Computed properties of Mg4Hf4Cu3AgIn4 (P-43m)

Mg4Hf4Cu3AgIn4 was modelled from MgHfCuZn (F-43m) by replacing 25% of the Cu by Ag in an ordered pattern, then replacing Zn by In.

Method
We optimised the atoms and lattice with plane-wave r2SCAN in VASP, keeping the symmetry. For comparison we relaxed it with the machine-learned potential PET-MAD-S 1.6.

Computing times, on virtual CPUs of a shared Intel Xeon server
Method | k-points | One run
r2SCAN (VASP) | 5×5×5 | 4.5 min on 8 CPUs
rMS-RPBEl (VASP) | 5×5×5 | 7.7 min on 4 CPUs
PET-MAD-S 1.6 | n/a | under 1 s on 1 CPU
One run is the wall time to compute the 16-atom cell from scratch, at fixed geometry with those k-points, plus any analysis of its bands, orbitals and charges, which differs between methods.

In a related crystal, the density of states within 0.4 eV of E_F still moved on a denser k-mesh. The density of states is a broadened average over interpolated bands, and can be 20% or more from the value at the Fermi level itself.

Structure
The crystal is cubic (P-43m). Its primitive cell in extended XYZ format, in Å:
16
Lattice="-6.7205 0 0 0 0 6.7205 0 6.7205 0" pbc="T T T"
Mg -6.71 0.011 0.011
Mg -6.71 3.349 3.349
Mg -3.371 3.349 0.011
Mg -3.371 0.011 3.349
Ag -1.68 5.04 5.04
Cu -1.68 1.68 1.68
Cu -5.04 1.68 5.04
Cu -5.04 5.04 1.68
In -5.04 1.68 1.68
In -5.04 5.04 5.04
In -1.68 5.04 1.68
In -1.68 1.68 5.04
Hf -3.391 3.329 3.329
Hf -3.391 0.031 0.031
Hf -6.69 0.031 3.329
Hf -6.69 3.329 0.031

Properties
Method | Formation energy (eV/atom) | Volume per atom (Å³) | Bulk modulus (GPa) | Density of states within 0.4 eV of E_F (states/eV per atom)
r2SCAN | −0.056 | 18.97 | n/a | 0.39
PET-MAD-S 1.6 | −0.068 | 18.92 | 88 | n/a

It has no band gap in r2SCAN.

Stability
At 0 K, PET-MAD-S 1.6 finds no imaginary vibration at the zone centre.